Crystal record: PdFeOTe (P4/nmm)

The starting structure is a calculated one from the Open Quantum Materials Database.

We optimised the atoms and lattice with plane-wave PBEsol in our DFT code, keeping the symmetry. We then ran the hybrid HSE06 (our DFT code) and LDA+SOC (VASP) on the result. For comparison we relaxed it with the machine-learned potential CHGNet 0.3.0.

Computing times, on virtual CPUs of a shared AMD EPYC server
Method | k-points | One run
PBEsol (our DFT code) | 10×10×5 | 66 s on 1 CPU
LDA+SOC (VASP) | 10×10×5 | not given
r2SCAN (VASP) | 10×10×5 | not given
rMS-RPBEl (VASP) | 10×10×5 | not given
HISS (our DFT code) | 6×6×3 | 72 s on 4 CPUs
HSE06 (our DFT code) | 10×10×5 | 76 s on 16 CPUs
CHGNet 0.3.0 | n/a | under 1 s on 1 CPU
PBEsol+DMFT (w2dynamics) | 10×10×4 | not given
One run is the wall time to compute the 8-atom cell from scratch, at fixed geometry with those k-points, plus any analysis of its bands, orbitals and charges, which differs between methods. DMFT's k-points and times are for primitive cells, which can have fewer atoms, and one run covers its bands and all the iterations of its loop.

HSE06 tends to make a metal's bands too wide and its moments too large, so a GGA is often nearer to measurement. The density of states is a broadened average over interpolated bands, and can be 20% or more from the value at the Fermi level itself. Bulk PdFeOTe was computed with parallel spins. At its relaxed geometry under PBEsol, the lower of two antiparallel starts ends about 130 meV per magnetic atom higher, and no other order was tried.

Property | Method and value
Formation energy (eV/atom) | PBEsol gives −0.535
Spin moment per atom (μB) | PBEsol gives 0.78, HSE06 gives 1.06, LDA+SOC gives 0.71
Volume per atom (Å³) | PBEsol gives 15.52, CHGNet 0.3.0 gives 18.07
Bulk modulus (GPa) | PBEsol gives 113, CHGNet 0.3.0 gives 81
Density of states at E_F (states/eV per atom) | PBEsol gives 0.73, HSE06 gives 0.36, LDA+SOC gives 0.79
Shear modulus (GPa) | PBEsol gives 35, CHGNet 0.3.0 gives 17

It has no band gap in PBEsol. It has none in HSE06 either. Dynamical mean-field theory (PBEsol+DMFT in w2dynamics; U = 7.2 eV and J = 0.82 eV on Fe d; U = 5.2 eV and J = 0.7 eV on Pd d; a static U of 8 eV on O p and 2 eV on Te p) describes the paramagnet at 600 K. Such results depend on U and J, and some true Mott insulators stay metals. The paramagnet is a metal whose carriers scatter strongly off the large moments of Fe, so no mass enhancement is given. It has unscreened d moments of up to 3.1 μB.

At 0 K, PBEsol finds no imaginary vibration at the zone centre, though CHGNet 0.3.0 finds it unstable, with imaginary vibration in a supercell of 32 atoms (down to 44i cm⁻¹).

{"space_group": "P4/nmm (No. 129, origin choice 1)", "abc_angstrom": [3.871, 3.871, 8.283], "angles": [90, 90, 90], "sites": [["O", "2a", 0, 0, 0], ["Fe", "2c", 0.5, 0, 0.0074], ["Pd", "2c", 0.5, 0, 0.3375], ["Te", "2c", 0, 0.5, 0.3332]]}